Relaxed structures: Au4InSi

One point defect at a time was put into Au4InSi: Au vacancy (site 3 of 4); Au vacancy (site 4 of 4). The perfect cell has 36 atoms. Its lattice was held, and the atoms relaxed.

Au4InSi (P-1), relaxed in PBEsol:
{"group": "P-1", "cell": {"a": 4.484, "b": 6.622, "c": 7.716, "alpha": 77.71, "beta": 89.25, "gamma": 83.48}, "sites": [["Au", "2i", 0.1956, 0.3677, 0.3683], ["Au", "2i", 0.2128, 0.2195, 0.7391], ["Au", "2i", 0.2704, 0.8729, 0.4781], ["Au", "2i", 0.303, 0.6872, 0.0471], ["In", "2i", 0.2255, 0.0947, 0.1281], ["Si", "2i", 0.3083, 0.5818, 0.7596]]}

A neutral Au vacancy (site 3 of 4) in Au4InSi (P-1), 36-atom cell, relaxed in PBEsol (doubtful: the result may have an error that comes from the set-up or the analysis):
35
Lattice="-6.3078 1.0979 -5.4503 -4.2156 -7.7313 1.0929 -2.714 6.5633 6.7432" pbc="T T T"
Au -8.925 -4.537 -3.338
Au -6.289 1.277 -3.137
Au -9.043 -1.841 -2.735
Si -6.7 -1.046 -2.428
Si -8.201 2.12 -1.697
Au -4.211 0.263 -1.45
Si -8.294 -5.108 -1.036
Au -5.812 -4.744 -0.931
Au -8.371 -0.072 -0.629
Au -3.078 -3.777 -0.078
Au -6.212 -1.943 -0.116
Au -10.149 -2.168 0.099
Au -7.826 3.781 0.061
In -5.984 1.48 0.358
In -5.169 -6.833 0.841
In -3.408 -1.024 0.849
Au -8.146 -3.837 1.021
In -9.991 1.322 1.139
In -7.524 6.158 1.636
Au -5.294 -4.061 1.744
Au -3.012 1.682 1.666
In -7.887 -1.123 2.042
Au -5.788 3.689 2.07
Au -9.447 3.855 2.438
Au -5.293 -0.043 2.766
Au -7.67 1.684 2.947
Si -5.005 -2.375 3.528
Au -7.297 -3.3 3.803
Si -5.144 5.4 3.809
Au -9.682 -0.092 3.952
Au -4.11 2.143 4.374
Au -7.232 4.119 4.47
Si -6.289 1.038 4.939
Au -5.935 -1.286 5.659
Au -3.815 4.716 5.754

A neutral Au vacancy (site 4 of 4) in Au4InSi (P-1), 36-atom cell, relaxed in PBEsol (doubtful: the result may have an error that comes from the set-up or the analysis):
35
Lattice="-6.3078 1.0979 -5.4503 -4.2156 -7.7313 1.0929 -2.714 6.5633 6.7432" pbc="T T T"
Au -7.096 1 -3.225
Au -9.104 -2.326 -2.721
Si -6.905 -1.346 -2.492
Au -3.756 -0.052 -1.333
Si -8.174 2.353 -1.28
Si -8.219 -5.467 -1.086
Au -10.321 -4.3 -1.105
Au -5.877 -4.636 -1.023
Au -7.892 0.056 -0.514
Au -5.835 -1.91 -0.275
Au -3.41 -3.527 -0.139
Au -9.911 -1.767 0.206
Au -7.732 4.328 0.172
In -5.546 1.288 0.306
Au -7.96 -3.717 0.745
In -5.394 -6.715 0.772
In -9.96 1.029 1.234
In -3.311 -1.079 1.265
Au -5.492 3.54 1.808
Au -5.413 -4.157 1.919
In -7.793 6.56 1.879
Au -3.152 1.744 2.05
In -7.684 -1.236 2.084
Au -9.694 3.683 2.175
Au -7.576 1.708 2.838
Au -5.28 -0.019 2.963
Si -5.14 5.383 3.51
Si -4.913 -2.355 3.647
Au -7.394 4.36 3.697
Au -9.624 -0.009 3.839
Au -7.16 -3.293 4.018
Au -4.079 2.059 4.854
Si -6.368 1.101 4.994
Au -4.041 4.8 5.679
Au -6.062 -1.213 5.801
